Relaxed structures: Sc2Co2Si

Films of Sc2Co2Si were cut with (010) or (100) faces. Each has the bulk's composition, and bare surfaces. Indices refer to the conventional cell of the ordered crystal (C2/c). The in-plane lattice was held at the bulk's, and all atoms relaxed.

Sc2Co2Si (C2/c), relaxed in PBEsol:
{"group": "C2/c", "cell": {"a": 8.714, "b": 4.977, "c": 6.978, "beta": 103.39}, "sites": [["Co", "8f", 0.134, 0.3606, 0.5026], ["Sc", "8f", 0.1482, 0.1453, 0.1477], ["Si", "4e", 0, 0.3655, 0.75]]}

The (010) surface of Sc2Co2Si (C2/c), 10.0 Å film, relaxed in r2SCAN:
40
Lattice="7.0133 0.0115 0 -2.016 8.5284 0 0 0 21.9129" pbc="T T F"
Si 1.753 0.003 6.648
Sc 1.734 2.773 6.557
Sc -0.243 5.762 6.557
Co -0.188 1.14 6.715
Co 1.678 7.394 6.715
Co 3.322 1.167 7.838
Co 5.182 7.379 7.838
Sc 5.323 2.959 7.921
Sc 3.181 5.586 7.921
Si 5.26 0.009 7.967
Co 2.742 3.195 8.883
Co -1.252 5.339 8.883
Sc 0.744 1.27 8.988
Sc 0.747 7.264 8.988
Si 0.745 4.267 9.07
Si 4.252 4.273 10.29
Sc 4.229 1.254 10.425
Co 6.251 3.131 10.405
Co 2.253 5.415 10.405
Sc 4.275 7.292 10.425
Co -0.246 1.145 11.508
Sc 1.777 3.022 11.488
Sc -0.286 5.512 11.488
Co 1.737 7.389 11.508
Si 1.753 0.003 11.622
Si 5.26 0.009 12.843
Sc 5.261 3.005 12.925
Sc 3.243 5.54 12.925
Co 3.263 1.081 13.029
Co 5.241 7.465 13.029
Si 0.745 4.267 13.946
Sc 0.682 1.316 13.992
Sc 0.808 7.218 13.992
Co 2.683 3.109 14.075
Co -1.192 5.425 14.075
Co 6.193 3.136 15.197
Co 2.311 5.41 15.197
Si 4.252 4.273 15.264
Sc 4.272 1.503 15.356
Sc 4.232 7.043 15.356

The (010) surface of Sc2Co2Si (C2/c), 10.0 Å film, relaxed in PBEsol:
40
Lattice="6.9778 0.001 0 -2.0185 8.4772 0 0 0 21.9129" pbc="T T F"
Sc 1.731 2.772 6.597
Sc -0.26 5.706 6.597
Si 1.744 0 6.661
Co -0.176 1.155 6.753
Co 1.646 7.323 6.753
Co 3.3 1.159 7.859
Sc 5.283 2.933 7.949
Sc 3.165 5.545 7.949
Co 5.148 7.32 7.859
Si 5.233 0.001 7.988
Co 2.726 3.159 8.916
Co -1.256 5.319 8.916
Sc 0.739 1.262 9.008
Sc 0.732 7.216 9.008
Si 0.735 4.239 9.06
Si 4.224 4.239 10.319
Sc 4.201 1.238 10.432
Co 6.216 3.097 10.403
Co 2.232 5.381 10.403
Sc 4.247 7.241 10.432
Co -0.248 1.142 11.51
Sc 1.768 3.002 11.481
Sc -0.297 5.476 11.481
Co 1.718 7.335 11.51
Si 1.744 0 11.594
Si 5.233 0.001 12.853
Sc 5.23 2.978 12.905
Sc 3.218 5.501 12.905
Co 3.242 1.081 12.997
Co 5.206 7.398 12.997
Si 0.735 4.239 13.924
Sc 0.685 1.306 13.964
Sc 0.785 7.172 13.964
Co 2.669 3.081 14.054
Co -1.198 5.397 14.054
Co 6.145 3.085 15.159
Co 2.304 5.394 15.159
Sc 4.238 1.468 15.316
Si 4.224 4.239 15.252
Sc 4.21 7.011 15.316

The (100) surface of Sc2Co2Si (C2/c), 12.7 Å film, relaxed in r2SCAN:
30
Lattice="5.0186 0 0 0 7.0133 0 0 0 23.9889" pbc="T T F"
Sc 1.697 1.818 6.443
Sc 3.322 5.324 6.443
Co 4.212 2.742 6.773
Co 0.807 6.249 6.773
Si 4.402 0.737 7.745
Si 0.616 4.244 7.745
Co 0.764 2.253 8.889
Sc 3.218 3.235 8.932
Co 4.255 5.76 8.889
Sc 1.801 6.741 8.932
Sc 4.295 0.746 10.732
Sc 0.724 4.252 10.732
Co 1.804 1.723 10.861
Co 3.214 5.23 10.861
Si 3.152 3.23 11.994
Si 1.867 6.737 11.994
Co 3.214 1.23 13.127
Co 1.804 4.737 13.127
Sc 0.724 2.208 13.257
Sc 4.295 5.714 13.257
Co 4.255 0.7 15.1
Sc 3.218 3.225 15.056
Co 0.764 4.207 15.1
Sc 1.801 6.732 15.056
Si 0.616 2.216 16.244
Si 4.402 5.723 16.244
Co 0.807 0.211 17.216
Co 4.212 3.718 17.216
Sc 3.322 1.136 17.545
Sc 1.697 4.642 17.545

The (100) surface of Sc2Co2Si (C2/c), 12.7 Å film, relaxed in PBEsol:
30
Lattice="4.9771 0 0 0 6.9778 0 0 0 23.9889" pbc="T T F"
Sc 1.682 1.828 6.502
Sc 3.295 5.316 6.502
Co 4.184 2.76 6.79
Co 0.793 6.249 6.79
Si 4.334 0.754 7.768
Si 0.643 4.243 7.768
Co 0.75 2.249 8.908
Co 4.227 5.738 8.908
Sc 3.198 3.229 8.963
Sc 1.779 6.718 8.963
Sc 4.257 0.747 10.739
Sc 0.721 4.235 10.739
Co 1.798 1.721 10.865
Co 3.179 5.21 10.865
Si 3.157 3.214 11.994
Si 1.82 6.703 11.994
Co 3.179 1.218 13.124
Co 1.798 4.707 13.124
Sc 0.721 2.192 13.249
Sc 4.257 5.681 13.249
Sc 3.198 3.199 15.026
Sc 1.779 6.688 15.026
Co 4.227 0.689 15.081
Co 0.75 4.178 15.081
Si 0.643 2.184 16.221
Si 4.334 5.673 16.221
Co 0.793 0.178 17.199
Co 4.184 3.667 17.199
Sc 3.295 1.111 17.487
Sc 1.682 4.6 17.487
